Computed properties of HfTiSSe3 (P3m1)

The starting structure is that of HfSe2 (P-3m1), with 1/4 of the Se replaced by S and 1/2 of the Hf replaced by Ti in one ordered arrangement.

Method
The geometry is from PBE+D3(BJ) (VASP, 450 eV cutoff) under symmetry constraints.

Computing times, on virtual CPUs of a shared server
Method | k-points | One run
PBE+D3(BJ) (VASP) | 12×12×3 | 2.2 min on 1 CPU
LAK (VASP) | 12×12×3 | 8.6 min on 1 CPU
One run is the wall time to compute the 6-atom cell from scratch, at fixed geometry with those k-points, plus any analysis of its bands, orbitals and charges, which differs between methods.

The density of states is a broadened average over interpolated bands, and can be 20% or more from the value at the Fermi level itself. The formation energy's elemental references include the S8 molecule.

Structure
The crystal is trigonal (P3m1). Its primitive cell in POSCAR format:
HfTiSSe3
1.0
1.7886 0 3.098
1.7886 0 -3.098
0 11.7883 0
S Ti Se Hf
1 1 3 1
Direct
0.6667 0.3333 0.1304
0 0 0.4983
0.6667 0.3333 0.6268
0.3333 0.6667 0.8668
0.3333 0.6667 0.3697
0 0 0.0081

Properties
Formation energy (eV/atom): PBE+D3(BJ) gives −1.304
Volume per atom (Å³): PBE+D3(BJ) gives 21.77
Density of states at E_F (states/eV per atom): PBE+D3(BJ) gives 0.16

It has no band gap in PBE+D3(BJ), and the states at the Fermi level are mainly Ti d and Se p.